Relaxed structures: Ti2S3

In Ti2S3, one S atom in 18 was replaced by P, Cl or Sb. All runs used one cell of 30 atoms, in which the atoms and the lattice relaxed.

P substituting for S in Ti2S3 (R-3), 1 in 18, relaxed in r2SCAN:
30
Lattice="-5.9493 0.0057 -0.0033 -2.9697 -5.1557 0.0017 0.0099 -0.0115 17.3441" pbc="T T T"
Ti -5.947 0.001 -0.001
S -1.988 -3.432 1.442
S -4.941 -1.714 1.438
S -1.985 -0.016 1.439
Ti -5.944 -3.436 2.895
Ti -2.972 -1.721 2.888
Ti -5.948 0 2.878
S -3.958 -3.426 4.335
S -1.001 -1.727 4.336
S -3.956 -0.01 4.334
Ti -5.946 -3.438 5.776
S -4.94 -5.144 7.212
S -1.982 -3.436 7.212
S -4.967 -1.712 7.215
Ti -8.862 -5.147 8.667
Ti -5.969 -3.474 8.669
Ti -3.002 -1.666 8.668
S -3.948 -3.44 10.099
S -0.99 -1.709 10.099
P -6.953 -5.142 10.168
Ti -2.97 -1.713 11.537
S -7.904 -3.446 13.012
S -4.942 -1.743 13.015
S -1.981 -0.009 13.016
Ti -5.934 -3.45 14.458
Ti -2.96 -1.736 14.459
Ti -5.935 -0.011 14.464
S -6.918 -5.159 15.911
S -3.962 -3.457 15.912
S -6.917 -1.741 15.909

P substituting for S in Ti2S3 (R-3), 1 in 18, relaxed in PBEsol:
30
Lattice="-5.8243 0.0058 -0.004 -2.9071 -5.0488 0.0021 0.0118 -0.0141 17.2425" pbc="T T T"
Ti -5.821 0 -0.004
S -1.93 -3.347 1.406
S -4.833 -1.699 1.402
S -1.963 -0.009 1.403
Ti -5.819 -3.366 2.882
Ti -2.909 -1.685 2.872
Ti -5.823 0.001 2.858
S -3.854 -3.361 4.338
S -0.983 -1.67 4.339
S -3.889 -0.024 4.337
Ti -5.822 -3.367 5.745
S -1.963 -3.354 7.147
S -1.924 -0.011 7.145
S -4.845 -1.662 7.15
Ti -8.695 -5.038 8.612
Ti -5.837 -3.389 8.608
Ti -2.93 -1.642 8.633
P -6.814 -5.01 10.145
S -3.883 -3.387 10.071
S -6.767 -1.673 10.067
Ti -2.902 -1.688 11.48
S -4.829 -5.045 12.91
S -7.726 -3.406 12.897
S -4.858 -1.702 12.906
Ti -5.807 -3.382 14.371
Ti -2.895 -1.705 14.362
Ti -5.808 -0.015 14.378
S -3.88 -3.369 15.841
S -6.784 -1.722 15.838
S -3.843 -0.014 15.837

P substituting for S in Ti2S3 (R-3), 1 in 18, relaxed in HSE06:
30
Lattice="-5.9159 0.0066 -0.0038 -2.9522 -5.1272 -0.0002 0.0115 -0.0062 17.2435" pbc="T T T"
Ti -5.914 0.003 -0.003
S -1.972 -3.406 1.431
S -4.91 -1.712 1.425
S -1.983 -0.015 1.428
Ti -5.915 -0.001 2.828
Ti -5.909 -3.415 2.912
Ti -2.957 -1.712 2.87
S -3.925 -3.409 4.31
S -1.002 -1.709 4.312
S -3.941 -0.019 4.311
Ti -5.913 -3.419 5.729
S -4.906 -5.123 7.175
S -1.978 -3.414 7.176
S -4.931 -1.697 7.175
Ti -8.792 -5.12 8.626
Ti -5.933 -3.455 8.583
Ti -2.991 -1.651 8.66
S -3.929 -3.427 10.042
S -0.974 -1.703 10.042
P -6.914 -5.091 10.115
Ti -2.951 -1.701 11.482
S -4.917 -5.116 12.934
S -7.85 -3.433 12.924
S -4.927 -1.722 12.933
Ti -2.94 -1.724 14.331
Ti -5.9 -3.422 14.37
Ti -5.903 -0.001 14.408
S -6.869 -5.124 15.811
S -3.941 -3.423 15.816
S -6.882 -1.731 15.812

Cl substituting for S in Ti2S3 (R-3), 1 in 18, relaxed in r2SCAN:
30
Lattice="-5.9646 0.0022 -0.0003 -2.9804 -5.1573 0.0134 0.0008 -0.0472 17.3343" pbc="T T T"
Ti -5.958 -0.004 0.004
S -1.991 -3.428 1.448
S -4.951 -1.713 1.447
S -1.984 -0.012 1.439
Ti -2.976 -5.151 2.891
Ti -5.959 -3.436 2.902
Ti -2.973 -1.714 2.89
S -6.941 -5.157 4.34
S -3.967 -3.419 4.347
S -1.004 -1.716 4.341
Ti -5.954 -3.419 5.769
S -5.034 -5.165 7.239
S -7.941 -3.51 7.217
S -4.956 -1.666 7.203
Ti -3.166 -5.158 8.628
Ti -5.915 -3.269 8.632
Ti -2.904 -1.909 8.634
S -4.004 -3.46 10.14
S -1.008 -1.694 10.136
Cl -3.994 -0.027 10.107
Ti -2.953 -1.824 11.639
S -7.923 -3.503 13.012
S -4.964 -1.79 13.012
S -1.996 -0.051 13.008
Ti -5.953 -3.499 14.468
Ti -2.97 -1.783 14.454
Ti -5.958 -0.057 14.466
S -6.948 -5.196 15.914
S -3.981 -3.499 15.911
S -6.938 -1.782 15.906

Cl substituting for S in Ti2S3 (R-3), 1 in 18, relaxed in PBEsol:
30
Lattice="-5.8378 0.0008 0.0007 -2.9182 -5.0495 0.0118 -0.0019 -0.0395 17.2526" pbc="T T T"
Ti -5.833 -0.002 0.006
S -1.935 -3.341 1.416
S -4.842 -1.697 1.414
S -1.962 -0.005 1.408
Ti -2.913 -5.043 2.876
Ti -5.833 -3.362 2.893
Ti -2.912 -1.678 2.877
S -0.988 -1.658 4.348
S -3.892 -0.013 4.334
S -3.863 -3.354 4.353
Ti -5.828 -3.35 5.742
S -4.839 -1.621 7.145
S -7.793 -3.432 7.158
S -2.001 -0.03 7.162
Ti -3.085 -5.057 8.593
Ti -5.79 -3.222 8.585
Ti -2.854 -1.852 8.608
Cl -6.831 -5.059 10.083
S -3.932 -3.404 10.117
S -0.964 -1.669 10.113
Ti -2.895 -1.775 11.565
S -4.862 -5.078 12.932
S -7.759 -3.438 12.929
S -4.88 -1.737 12.925
Ti -5.829 -3.413 14.398
Ti -2.913 -1.734 14.385
Ti -5.838 -0.048 14.4
S -6.787 -5.084 15.865
S -3.906 -3.396 15.863
S -6.811 -1.751 15.859

Cl substituting for S in Ti2S3 (R-3), 1 in 18, relaxed in HSE06:
30
Lattice="-5.9418 0.0029 0.0081 -2.9684 -5.1167 0.0119 -0.0234 -0.0278 17.2782" pbc="T T T"
Ti -5.93 -0.005 0.014
S -1.973 -3.396 1.437
S -4.92 -1.71 1.446
S -1.976 -0.014 1.434
Ti -8.898 -5.109 2.857
Ti -5.928 -3.415 2.923
Ti -2.952 -1.703 2.88
S -3.933 -3.395 4.331
S -0.995 -1.699 4.32
S -3.942 -0.011 4.312
Ti -5.921 -3.395 5.741
S -7.905 -3.48 7.158
S -4.934 -1.649 7.185
S -5.038 -5.117 7.253
Ti -3.132 -5 8.594
Ti -5.934 -3.21 8.589
Ti -2.92 -1.986 8.62
S -4.054 -3.417 10.142
S -1.047 -1.665 10.086
Cl -4 -0.018 10.067
Ti -2.973 -1.783 11.63
S -7.911 -3.464 12.981
S -4.981 -1.752 12.98
S -2.003 -0.021 12.976
Ti -5.956 -3.447 14.43
Ti -2.985 -1.753 14.377
Ti -5.956 -0.037 14.464
S -6.937 -5.136 15.871
S -3.995 -3.447 15.864
S -6.937 -1.757 15.867

Sb substituting for S in Ti2S3 (R-3), 1 in 18, relaxed in r2SCAN:
30
Lattice="-5.9693 0.0223 -0.0253 -2.9653 -5.1789 0.0269 0.0767 -0.1381 17.4855" pbc="T T T"
Ti -5.948 -0.018 -0.007
S -4.94 -1.73 1.448
S -1.974 -0.036 1.448
S -7.941 -3.451 1.451
Ti -2.954 -5.201 2.92
Ti -5.944 -3.456 2.906
Ti -2.966 -1.739 2.899
S -6.926 -5.185 4.347
S -3.956 -3.442 4.35
S -0.992 -1.746 4.351
Ti -5.955 -3.438 5.773
S -4.999 -5.162 7.235
S -1.98 -3.455 7.229
S -4.967 -1.685 7.207
Ti -3.009 -5.164 8.647
Ti -5.952 -3.39 8.64
Ti -2.984 -1.722 8.676
S -3.977 -3.443 10.111
S -0.996 -1.694 10.111
Sb -7.018 -5.08 10.498
Ti -2.85 -1.937 11.717
S -7.817 -3.622 13.178
S -4.841 -1.933 13.178
S -1.887 -0.197 13.178
Ti -5.835 -3.639 14.633
Ti -2.876 -1.899 14.636
Ti -5.853 -0.182 14.608
S -3.865 -3.645 16.082
S -6.837 -1.904 16.056
S -3.869 -0.158 16.058

Sb substituting for S in Ti2S3 (R-3), 1 in 18, relaxed in PBEsol:
30
Lattice="-5.839 0.0216 -0.0272 -2.9008 -5.0664 0.0296 0.0807 -0.1478 17.4118" pbc="T T T"
Ti -5.816 -0.021 -0.006
S -7.75 -3.364 1.418
S -4.825 -1.715 1.415
S -1.95 -0.03 1.414
Ti -2.89 -5.088 2.908
Ti -5.812 -3.383 2.897
Ti -2.9 -1.703 2.888
S -6.79 -5.086 4.356
S -3.849 -3.374 4.36
S -0.974 -1.686 4.36
Ti -5.827 -3.363 5.749
S -4.888 -5.071 7.179
S -1.961 -3.371 7.172
S -4.845 -1.633 7.151
Ti -2.958 -5.047 8.609
Ti -5.826 -3.307 8.59
Ti -2.916 -1.695 8.644
S -3.923 -3.381 10.092
S -0.948 -1.646 10.092
Sb -6.871 -4.95 10.5
Ti -2.766 -1.934 11.659
S -7.63 -3.588 13.106
S -4.74 -1.897 13.093
S -1.828 -0.2 13.094
Ti -5.717 -0.199 14.548
Ti -5.695 -3.576 14.571
Ti -2.806 -1.873 14.573
S -3.775 -3.562 16.045
S -6.696 -1.895 16.015
S -3.755 -0.177 16.014

Sb substituting for S in Ti2S3 (R-3), 1 in 18, relaxed in HSE06:
30
Lattice="-5.9361 0.0217 -0.0241 -2.9492 -5.1512 0.025 0.0732 -0.1296 17.3798" pbc="T T T"
Ti -5.915 -0.016 -0.007
S -7.892 -3.424 1.438
S -4.907 -1.729 1.434
S -1.973 -0.034 1.435
Ti -5.925 -0.002 2.817
Ti -5.911 -3.435 2.922
Ti -2.95 -1.729 2.879
S -6.893 -5.166 4.321
S -3.923 -3.425 4.324
S -0.992 -1.726 4.325
Ti -5.92 -3.42 5.724
S -4.967 -5.142 7.193
S -1.977 -3.434 7.188
S -4.934 -1.674 7.166
Ti -2.979 -5.139 8.604
Ti -5.921 -3.381 8.562
Ti -2.973 -1.705 8.661
S -3.958 -3.427 10.052
S -0.989 -1.692 10.052
Sb -6.982 -5.04 10.434
Ti -2.839 -1.921 11.684
S -7.768 -3.608 13.088
S -4.835 -1.907 13.093
S -1.879 -0.17 13.092
Ti -5.812 -3.61 14.541
Ti -2.86 -1.885 14.498
Ti -5.826 -0.166 14.553
S -3.854 -3.608 15.983
S -6.807 -1.889 15.958
S -3.843 -0.146 15.957
